Trigonal Pb2Sn4Se5Te from first principles

The starting structure is that of PbSn2Se3 (P-3m1), with 1/6 of the Se replaced by Te in one ordered arrangement.

Method
Structure relaxed by r2SCAN in the program VASP. Also run on that structure: G0W0@HSE06 (VASP). Relaxed separately: PBEsol (VASP).

Computing times, on virtual CPUs of a shared AMD EPYC server
Method | k-points | One run
r2SCAN (VASP) | 8×8×2 | not given
r2SCAN (GPAW) | 8×8×2 | 29 min on 8 CPUs
PBEsol (VASP) | 8×8×2 | not given
LAK (VASP) | 8×8×2 | not given
v2-sregTM (VASP) | 8×8×2 | not given
HSE06 (VASP) | 8×8×2 | not given
HSEsol (VASP) | 5×5×1 | not given
G0W0@HSE06 (VASP) | 4×4×1 | not given
One run is the wall time to compute the 12-atom cell from scratch, at fixed geometry with those k-points, plus any analysis of its bands, orbitals and charges, which differs between methods. HSE06 (VASP) takes its exact exchange from every second k-point along each axis.

The G0W0@HSE06 gap is rough, as its basis and k-mesh aren't fully converged. Spin-orbit coupling is left out of the properties listed below, though the crystal holds Pb and Te.

Properties
Property | Method and value
Band gap (eV) | r2SCAN gives 0.28, G0W0@HSE06 gives 0.37
Formation energy (eV/atom) | r2SCAN gives −0.466, PBEsol gives −0.446
Volume per atom (Å³) | r2SCAN gives 29.03, PBEsol gives 27.74

The r2SCAN gap is so narrow that the bands may be crossed or inverted.

Stability
At 0 K, the machine-learned potential PET-OMAD-S finds no imaginary vibration in a supercell of 48 atoms.

Structure
data_Pb2Sn4Se5Te
_symmetry_space_group_name_H-M 'P3m1'
_symmetry_Int_Tables_number 156
_cell_length_a 4.329
_cell_length_b 4.329
_cell_length_c 21.466
_cell_angle_alpha 90
_cell_angle_beta 90
_cell_angle_gamma 120
loop_
_atom_site_label
_atom_site_fract_x
_atom_site_fract_y
_atom_site_fract_z
Se1 0.6667 0.3333 0.0972
Se2 0 0 0.4175
Se3 0.3333 0.6667 0.2575
Se4 0.6667 0.3333 0.588
Se5 0.3333 0.6667 0.7478
Sn1 0.6667 0.3333 0.3297
Sn2 0 0 0.1693
Sn3 0.6667 0.3333 0.8194
Sn4 0 0 0.6598
Te1 0 0 0.9154
Pb1 0.3333 0.6667 0.004
Pb2 0.3333 0.6667 0.4943